Relaxed structures: Sn2S3Se

One point defect at a time was put into Sn2S3Se: S vacancy (site 2 of 2); S interstitial; Cu interstitial. The perfect cell has 24 atoms. Its lattice was held, and the atoms relaxed.

A neutral S vacancy (site 2 of 2) in Sn2S3Se (Ima2), 24-atom cell, relaxed in PBE (VASP):
23
Lattice="0 0 -7.487 0 7.6175 0 10.6548 0 0" pbc="T T T"
Se 5.251 1.777 -7.477
Sn 7.945 1.954 -7.461
S 10.563 1.933 -7.42
S 10.611 5.699 -7.445
S 2.583 7.533 -5.724
Sn 0 7.613 -5.7
Sn 0.02 3.847 -5.626
S 2.603 3.929 -5.618
S 8.033 0.176 -5.544
S 8.033 3.704 -5.496
S 5.212 6.127 -3.812
Se 0.302 1.884 -3.707
Sn 2.646 5.843 -3.738
Se 10.574 5.778 -3.715
Sn 8.375 1.928 -3.646
Sn 5.208 3.624 -2.276
S 2.497 3.988 -1.953
S 7.894 0.111 -1.912
S 8.081 3.677 -1.869
S 2.708 7.581 -1.803
Sn 5.315 7.353 -1.654
Se 5.359 5.328 -0.051
Sn 2.59 5.65 -0.046

A neutral S interstitial in Sn2S3Se (Ima2), 24-atom cell, relaxed in PBE (VASP):
25
Lattice="0 0 -7.487 0 7.6175 0 10.6548 0 0" pbc="T T T"
Sn 7.98 2.037 -7.482
S 10.567 2.059 -7.455
Se 5.281 5.544 -7.46
S 10.598 5.824 -7.445
Se 5.197 1.795 -7.292
Sn 10.628 0.13 -5.665
S 8.055 0.201 -5.661
S 2.395 3.847 -5.653
S 7.922 3.79 -5.591
Sn 10.502 3.903 -5.647
S 2.558 7.492 -5.629
S 4.911 4.888 -4.06
Sn 7.935 1.949 -3.685
Se 10.645 2.003 -3.689
Sn 2.422 5.648 -3.734
Se 10.431 5.81 -3.693
S 6.306 6.265 -3.734
S 5.326 1.72 -3.584
S 7.742 3.79 -1.875
S 2.812 7.428 -1.936
S 8.064 0.199 -1.753
Sn 5.071 3.554 -1.806
S 2.465 3.819 -1.822
Sn 5.442 7.556 -1.73
Sn 2.53 5.677 -0.006
